Relaxed structures: NaLi2AcP2

In NaLi2AcP2, every Ac atom was replaced by Sc, Y or In. Each began in the structure of NaLi2AcP2, and the atoms and the lattice relaxed within its symmetry.

NaLi2AcP2 (P-3m1), relaxed in PBEsol+SOC (VASP):
{"group": "P-3m1", "cell": {"a": 4.366, "c": 7.172}, "sites": [["Ac", "1b", 0, 0, 0.5], ["Li", "2d", "1/3", "2/3", 0.1476], ["Na", "1a", 0, 0, 0], ["P", "2d", "1/3", "2/3", 0.7581]]}

NaLi2ScP2 (P-3m1), unstable to distortion according to a learned potential, relaxed in PBEsol (our DFT code):
{"group": "P-3m1", "cell": {"a": 4.047, "c": 6.929}, "sites": [["Li", "2d", "1/3", "2/3", 0.2234], ["Na", "1a", 0, 0, 0], ["P", "2d", "1/3", "2/3", 0.712], ["Sc", "1b", 0, 0, 0.5]]}

NaLi2ScP2 (P-3m1), unstable to distortion according to a learned potential, relaxed in PBEsol+SOC (VASP):
{"group": "P-3m1", "cell": {"a": 4.051, "c": 6.917}, "sites": [["Li", "2d", "1/3", "2/3", 0.222], ["Na", "1a", 0, 0, 0], ["P", "2d", "1/3", "2/3", 0.7124], ["Sc", "1b", 0, 0, 0.5]]}

NaLi2ScP2 (P-3m1), unstable to distortion according to a learned potential, relaxed in mBEEF (VASP):
{"group": "P-3m1", "cell": {"a": 4.03, "c": 7.032}, "sites": [["Li", "2d", "1/3", "2/3", 0.2188], ["Na", "1a", 0, 0, 0], ["P", "2d", "1/3", "2/3", 0.7183], ["Sc", "1b", 0, 0, 0.5]]}

NaLi2YP2 (P-3m1), relaxed in r2SCAN (our DFT code):
{"group": "P-3m1", "cell": {"a": 4.181, "c": 6.985}, "sites": [["Li", "2d", "1/3", "2/3", 0.1783], ["Na", "1a", 0, 0, 0], ["P", "2d", "1/3", "2/3", 0.7376], ["Y", "1b", 0, 0, 0.5]]}

NaLi2YP2 (P-3m1), relaxed in PBEsol+SOC (VASP):
{"group": "P-3m1", "cell": {"a": 4.155, "c": 6.911}, "sites": [["Li", "2d", "1/3", "2/3", 0.1808], ["Na", "1a", 0, 0, 0], ["P", "2d", "1/3", "2/3", 0.7349], ["Y", "1b", 0, 0, 0.5]]}

NaLi2YP2 (P-3m1), relaxed in mBEEF (VASP):
{"group": "P-3m1", "cell": {"a": 4.166, "c": 6.925}, "sites": [["Li", "2d", "1/3", "2/3", 0.1739], ["Na", "1a", 0, 0, 0], ["P", "2d", "1/3", "2/3", 0.7409], ["Y", "1b", 0, 0, 0.5]]}

NaLi2InP2 (P-3m1), unstable to distortion according to a learned potential, relaxed in PBEsol (our DFT code):
{"group": "P-3m1", "cell": {"a": 4.17, "c": 7.069}, "sites": [["In", "1b", 0, 0, 0.5], ["Li", "2d", "1/3", "2/3", 0.2972], ["Na", "1a", 0, 0, 0], ["P", "2d", "1/3", "2/3", 0.7209]]}

NaLi2InP2 (P-3m1), unstable to distortion according to a learned potential, relaxed in PBEsol+SOC (VASP):
{"group": "P-3m1", "cell": {"a": 4.175, "c": 7.054}, "sites": [["In", "1b", 0, 0, 0.5], ["Li", "2d", "1/3", "2/3", 0.2988], ["Na", "1a", 0, 0, 0], ["P", "2d", "1/3", "2/3", 0.7212]]}

NaLi2YP2 (P-3m1), held on the lattice of NaLi2AcP2, relaxed in r2SCAN (our DFT code):
{"group": "P-3m1", "cell": {"a": 4.407, "c": 7.252}, "sites": [["Li", "2d", "1/3", "2/3", 0.2096], ["Na", "1a", 0, 0, 0], ["P", "2d", "1/3", "2/3", 0.7237], ["Y", "1b", 0, 0, 0.5]]}

NaLi2YP2 (P-3m1), held on the lattice of NaLi2AcP2, relaxed in PBEsol+SOC (VASP):
{"group": "P-3m1", "cell": {"a": 4.366, "c": 7.172}, "sites": [["Li", "2d", "1/3", "2/3", 0.2133], ["Na", "1a", 0, 0, 0], ["P", "2d", "1/3", "2/3", 0.7202], ["Y", "1b", 0, 0, 0.5]]}
